Computed properties of Pb2TeSe6 (P-31m)

Pb2TeSe6 was built from Sn2TeS6 (P-31m) by replacing S by Se, then replacing Sn by Pb.

How was it computed?
The geometry is from r2SCAN+D3(BJ) (VASP, 500 eV cutoff) under symmetry constraints. Single-point runs followed with the hybrid HSE06+D3(BJ) (VASP). Values from rev-vdW-DF2 (VASP) follow a separate relaxation.

Computing times, on virtual CPUs of a shared Intel Xeon server
Method | k-points | One run
r2SCAN+D3(BJ) (VASP) | 5×5×5 | not given
r2SCAN+D3(BJ) (GPAW) | 5×5×5 | 5.7 min on 6 CPUs
rev-vdW-DF2 (VASP) | 5×5×5 | not given
LAK (VASP) | 5×5×5 | not given
HSE06+D3(BJ) (VASP) | 6×6×6 | not given
HSE12 (VASP) | 3×3×3 | not given
One run is the wall time to compute the 9-atom cell from scratch, at fixed geometry with those k-points, plus any analysis of its bands, orbitals and charges, which differs between methods. HSE06+D3(BJ) (VASP) takes its exact exchange from every second k-point along each axis.

The cell's proportions changed by 31% as it relaxed. A machine-learned potential finds that this structure, once disturbed, distorts and gains at least 44 meV per atom. Relaxed with r2SCAN+D3(BJ) (GPAW) in place of r2SCAN+D3(BJ) (VASP), this cell has proportions that differ by 3%, so its geometry is uncertain. HSE06+D3(BJ) tends to make a metal's bands too wide and its moments too large, so a GGA is often nearer to measurement. The density of states is a broadened average over interpolated bands, and can be 20% or more from the value at the Fermi level itself.

Where are the atoms?
The crystal is trigonal (P-31m). Its primitive cell in extended XYZ format, in Å:
9
Lattice="7.1654 0 0 -3.5827 6.2054 0 0 0 5.2215" pbc="T T T"
Se 2.364 0 1.645
Se 4.802 0 3.577
Se -1.182 2.047 1.645
Se -2.401 4.158 3.577
Se 2.401 4.158 1.645
Se 1.182 2.047 3.577
Pb 0 4.137 0
Pb 3.583 2.068 0
Te 0 0 0

What does the calculation predict?
Property | Method and value
Formation energy (eV/atom) | r2SCAN+D3(BJ) gives −0.093, rev-vdW-DF2 gives −0.092
Volume per atom (Å³) | r2SCAN+D3(BJ) gives 25.80, rev-vdW-DF2 gives 26.16
Density of states at E_F (states/eV per atom) | r2SCAN+D3(BJ) gives 0.54, HSE06+D3(BJ) gives 0.43, rev-vdW-DF2 gives 0.58
Highest phonon at Γ (cm⁻¹) | rev-vdW-DF2 gives 150

It has no band gap in r2SCAN+D3(BJ), and the states at the Fermi level are mainly Se p. It has none in HSE06+D3(BJ) either.

What is known of its stability?
At 0 K, rev-vdW-DF2 finds it unstable, with imaginary vibration at the zone centre (down to 63i cm⁻¹).